Relaxed structures: Zr3Ti5N4

One point defect at a time was put into Zr3Ti5N4: N vacancy (next to 4 Ti and 2 Zr); Ti-on-Zr antisite (site 2 of 3). The perfect cell has 24 atoms. Its lattice was held, and the atoms relaxed.

A neutral N vacancy (next to 4 Ti and 2 Zr) in Zr3Ti5N4 (Amm2), 24-atom cell, relaxed in PBEsol (Quantum ESPRESSO):
23
Lattice="0 6.9466 0 0 0 -7.4503 -6.2191 3.4733 -3.7251" pbc="T T T"
Ti -3.133 3.483 -8.965
Ti -1.695 1.424 -7.458
N -4.662 3.47 -7.511
N -1.618 3.47 -7.509
Ti -4.655 8.335 -7.468
Ti -1.696 5.515 -7.431
Ti -4.654 5.551 -7.444
N -3.167 6.944 -7.363
Zr -0.003 3.46 -5.955
Zr -3.136 3.453 -5.882
Zr -0.003 0.006 -5.342
Ti -3.093 6.956 -5.24
N -4.607 6.943 -3.784
N -1.564 6.943 -3.786
Ti -1.572 2.078 -3.719
N -0.003 3.47 -3.746
Ti -4.531 4.897 -3.733
Ti -1.571 4.861 -3.743
Ti -4.529 8.988 -3.706
N -3.059 3.471 -3.638
Zr -3.09 6.926 -2.157
Zr -0.003 6.935 -2.132
Zr -0.003 3.481 -1.538

A neutral Ti-on-Zr antisite (site 2 of 3) in Zr3Ti5N4 (Amm2), 24-atom cell, relaxed in PBEsol (Quantum ESPRESSO):
{"group": "Imm2", "cell": {"a": 6.947, "b": 12.438, "c": 7.45}, "sites": [["N", "2a", 0, 0, 0.9884], ["N", "2b", 0, 0.5, 0.0029], ["N", "4d", 0, 0.1243, 0.5141], ["N", "4d", 0, 0.2501, 0.9886], ["N", "4d", 0, 0.3704, 0.5079], ["Ti", "2a", 0, 0, 0.7037], ["Ti", "4d", 0, 0.2488, 0.7025], ["Ti", "8e", 0.1989, 0.1257, 0.9934], ["Ti", "8e", 0.2005, 0.374, 0.006], ["Zr", "2a", 0, 0, 0.2929], ["Zr", "2b", 0, 0.5, 0.296], ["Zr", "2b", 0, 0.5, 0.7086], ["Zr", "4d", 0, 0.2474, 0.2918]]}
